V6WPd (I4/mmm)

V6WPd was modelled from Nb6WPd (I4/mmm) by replacing Nb by V.

We optimised the atoms and lattice with plane-wave r2SCAN in our DFT code, keeping the symmetry. For comparison we relaxed it with PBEsol (our DFT code) and the machine-learned potential SevenNet-0.

Computing times, on virtual CPUs of a shared AMD EPYC server
Method | k-points | One run
r2SCAN (our DFT code) | 8×8×8 | 55 s on 1 CPU
PBEsol (our DFT code) | 8×8×8 | 39 s on 1 CPU
mBEEF (VASP) | 8×8×8 | not given
r2SCAN+D3(BJ)-ATM (our DFT code) | 8×8×8 | 28 s on 1 CPU
SevenNet-0 | n/a | under 1 s on 1 CPU
One run is the wall time to compute the 8-atom cell from scratch, at fixed geometry with those k-points, plus any analysis of its bands, orbitals and charges, which differs between methods.

The density of states is a broadened average over interpolated bands, and can be 20% or more from the value at the Fermi level itself.

The crystal is tetragonal (I4/mmm). Its primitive cell in JSON:
{"lattice_angstrom": [[-4.2417, 0.0, 0.0], [0.0, 4.2417, 0.0], [2.1208, -2.1208, -6.0719]], "species": ["V", "V", "V", "V", "V", "V", "Pd", "W"], "fractional": [[0.7525, 0.7525, 0.505], [0.2475, 0.2475, 0.495], [0.8695, 0.3695, 0.739], [0.1305, 0.6305, 0.261], [0.3695, 0.8695, 0.739], [0.6305, 0.1305, 0.261], [0.5, 0.5, 0.0], [0.0, 0.0, 0.0]]}

Property | Method and value
Formation energy (eV/atom) | r2SCAN gives −0.094, PBEsol gives −0.101, SevenNet-0 gives −0.106
Volume per atom (Å³) | r2SCAN gives 13.66, PBEsol gives 13.39, SevenNet-0 gives 13.99
Bulk modulus (GPa) | r2SCAN gives 219, PBEsol gives 223, SevenNet-0 gives 199
Density of states at E_F (states/eV per atom) | r2SCAN gives 0.77, PBEsol gives 0.80
Shear modulus (GPa) | r2SCAN gives 83, PBEsol gives 87, SevenNet-0 gives 17

It has no band gap in r2SCAN, and the states at the Fermi level are mainly V d.

At 0 K, PBEsol finds no imaginary vibration at the zone centre.